Relaxed structures: MnAuCuAl

One point defect at a time was put into MnAuCuAl: Al vacancy; Au-on-Mn antisite. The perfect cell has 32 atoms. Its lattice was held, and the atoms relaxed.

MnAuCuAl (F-43m), spin-polarized, relaxed in r2SCAN (VASP):
{"group": "F-43m", "cell": {"a": 6.158}, "sites": [["Al", "4b", 0, 0, 0.5], ["Au", "4c", 0.25, 0.25, 0.25], ["Cu", "4d", 0.25, 0.25, 0.75], ["Mn", "4a", 0, 0, 0]]}

A neutral Al vacancy in MnAuCuAl (F-43m), 32-atom cell, spin-polarized, relaxed in r2SCAN (VASP):
{"group": "F-43m", "cell": {"a": 12.317}, "sites": [["Al", "4c", 0.25, 0.25, 0.25], ["Al", "24f", 0, 0, 0.2506], ["Au", "16e", 0.1255, 0.1255, 0.3745], ["Au", "16e", 0.1266, 0.1266, 0.8734], ["Cu", "16e", 0.126, 0.126, 0.126], ["Cu", "16e", 0.1281, 0.1281, 0.6281], ["Mn", "4a", 0, 0, 0], ["Mn", "4b", 0, 0, 0.5], ["Mn", "24g", 0.0006, 0.25, 0.75]]}

A neutral Al vacancy in MnAuCuAl (F-43m), 32-atom cell, spin-polarized, relaxed in PBEsol (VASP):
{"group": "F-43m", "cell": {"a": 12.183}, "sites": [["Al", "4c", 0.25, 0.25, 0.25], ["Al", "24f", 0, 0, 0.2503], ["Au", "16e", 0.1247, 0.1247, 0.3753], ["Au", "16e", 0.1285, 0.1285, 0.8715], ["Cu", "16e", 0.1253, 0.1253, 0.1253], ["Cu", "16e", 0.1324, 0.1324, 0.6324], ["Mn", "4a", 0, 0, 0], ["Mn", "4b", 0, 0, 0.5], ["Mn", "24g", 0.0017, 0.25, 0.25]]}

A neutral Au-on-Mn antisite in MnAuCuAl (F-43m), 32-atom cell, spin-polarized, relaxed in r2SCAN (VASP):
{"group": "F-43m", "cell": {"a": 12.317}, "sites": [["Al", "4c", 0.25, 0.25, 0.25], ["Al", "4d", 0.25, 0.25, 0.75], ["Al", "24f", 0, 0, 0.2492], ["Au", "4a", 0, 0, 0], ["Au", "16e", 0.1245, 0.1245, 0.3755], ["Au", "16e", 0.131, 0.131, 0.869], ["Cu", "16e", 0.1253, 0.1253, 0.6253], ["Cu", "16e", 0.1271, 0.1271, 0.1271], ["Mn", "4b", 0, 0, 0.5], ["Mn", "24g", 0.0021, 0.25, 0.25]]}

A neutral Au-on-Mn antisite in MnAuCuAl (F-43m), 32-atom cell, spin-polarized, relaxed in PBEsol (VASP):
{"group": "F-43m", "cell": {"a": 12.183}, "sites": [["Al", "4c", 0.25, 0.25, 0.25], ["Al", "4d", 0.25, 0.25, 0.75], ["Al", "24f", 0, 0, 0.2491], ["Au", "4a", 0, 0, 0], ["Au", "16e", 0.1243, 0.1243, 0.3757], ["Au", "16e", 0.1309, 0.1309, 0.8691], ["Cu", "16e", 0.1252, 0.1252, 0.6252], ["Cu", "16e", 0.1277, 0.1277, 0.1277], ["Mn", "4b", 0, 0, 0.5], ["Mn", "24g", 0.002, 0.25, 0.25]]}
